Relaxed structures: GaSn

The crystal structure of GaSn was changed from Imm2 to NiAs type, CsCl type or CuPt type. The composition was held, and the atoms and the lattice relaxed within each structure's symmetry.

GaSn (P63/mmc), relaxed in PBE:
{"group": "P6_3/mmc", "cell": {"a": 4.389, "c": 6.002}, "sites": [["Ga", "2a", 0, 0, 0], ["Sn", "2c", "1/3", "2/3", 0.25]]}

GaSn (Pm-3m), unstable to distortion according to a learned potential, relaxed in PBE:
{"group": "Pm-3m", "cell": {"a": 3.619}, "sites": [["Ga", "1a", 0, 0, 0], ["Sn", "1b", 0.5, 0.5, 0.5]]}

GaSn (R-3m), unstable to distortion according to a learned potential, relaxed in PBE:
{"group": "R-3m", "cell": {"a": 3.32, "c": 15.168}, "sites": [["Ga", "3a", 0, 0, 0], ["Sn", "3b", 0, 0, 0.5]]}
